Orthorhombic SnSiO4 from first principles

This crystal was built from GeSiO4 (P21212; itself made from GeO2 by substitution) by replacing Ge by Sn.

How was it computed?
We optimised the atoms and lattice with plane-wave PBEsol in VASP, keeping the symmetry. We then ran G0W0@PBE (VASP) and r2SCAN+rVV10 (VASP) on the result. For comparison we relaxed it with the machine-learned potential MACE-MPA-0.

Computing times, on virtual CPUs of a shared Intel Xeon server
Method | k-points | One run
PBEsol (VASP) | 6×6×5 | not given
r2SCAN+rVV10 (VASP) | 6×6×5 | not given
HSE06@PBE (GPAW) | 3×3×3 | 3.5 min on 2 CPUs
G0W0@PBE (VASP) | 3×3×2 | not given
MACE-MPA-0 | n/a | under 1 s on 1 CPU
One run is the wall time to compute the 12-atom cell from scratch, at fixed geometry with those k-points, plus any analysis of its bands, orbitals and charges, which differs between methods.

The G0W0@PBE gap is rough, as its k-mesh is coarse.

Where are the atoms?
The crystal is orthorhombic, P21212 (No. 18), with a = 4.369 Å, b = 4.913 Å, c = 5.446 Å. Its sites are O 4c (0.246, 0.181, 0.383), 4c (0.283, 0.649, 0.164); Si 2a (0, 0, 0.585); Sn 2b (1/2, 0, 0.100). Si has 6 O at 1.78 to 1.93 Å; Sn has 6 O at 2.00 to 2.10 Å.

What is known of its stability?
At 0 K, PBEsol finds no imaginary vibration at the zone centre.

What does the calculation predict?
Property | Method and value
Band gap (eV) | PBEsol gives 2.47, G0W0@PBE gives 4.46, r2SCAN+rVV10 gives 3.24
Formation energy (eV/atom) | PBEsol gives −2.138, MACE-MPA-0 gives −2.132
Volume per atom (Å³) | PBEsol gives 9.74, MACE-MPA-0 gives 9.99
Mean static permittivity | PBEsol gives 15.0
Bulk modulus (GPa) | PBEsol gives 238, MACE-MPA-0 gives 229
Harmonic-mean electron mass (m_e) | PBEsol gives 0.269, r2SCAN+rVV10 gives 0.290
Mean electronic permittivity | PBEsol gives 4.15
Shear modulus (GPa) | PBEsol gives 118, MACE-MPA-0 gives 118

In PBEsol the gap is nearly direct; the valence edge is mainly O p; the conduction edge is mainly Sn s and O s.